Relaxed structures: BeZnS2

Biaxial strain was applied to BeZnS2 in the (0001) plane. Positive strain is tensile. Indices refer to the conventional cell of the ordered crystal (R3m). On the cubic axes of the simpler crystal in which Be and Zn aren't told apart, (0001) is of the type {111}. The atoms and the rest of the lattice relaxed, so that the only stress is the imposed one.

BeZnS2 (R3m), +1% biaxial strain in the (0001) plane, relaxed in PBEsol:
{"group": "R3m", "cell": {"a": 3.642, "c": 17.663}, "sites": [["Be", "3a", 0, 0, 0.4999], ["S", "3a", 0, 0, 0.3822], ["S", "3a", 0, 0, 0.8686], ["Zn", "3a", 0, 0, 0.9992]]}

BeZnS2 (R3m), +2% biaxial strain in the (0001) plane, relaxed in PBEsol:
{"group": "R3m", "cell": {"a": 3.678, "c": 17.571}, "sites": [["Be", "3a", 0, 0, 0.5], ["S", "3a", 0, 0, 0.1316], ["S", "3a", 0, 0, 0.6183], ["Zn", "3a", 0, 0, 0.0002]]}

BeZnS2 (R3m), +3% biaxial strain in the (0001) plane, relaxed in PBEsol:
{"group": "R3m", "cell": {"a": 3.714, "c": 17.483}, "sites": [["Be", "3a", 0, 0, 0.5001], ["S", "3a", 0, 0, 0.3813], ["S", "3a", 0, 0, 0.8682], ["Zn", "3a", 0, 0, 0.0004]]}

BeZnS2 (R3m), +3% biaxial strain in the (0001) plane, other dimensions held, relaxed in PBEsol:
{"group": "R3m", "cell": {"a": 3.714, "c": 17.756}, "sites": [["Be", "3a", 0, 0, 0.4997], ["S", "3a", 0, 0, 0.3817], ["S", "3a", 0, 0, 0.8687], ["Zn", "3a", 0, 0, 0]]}
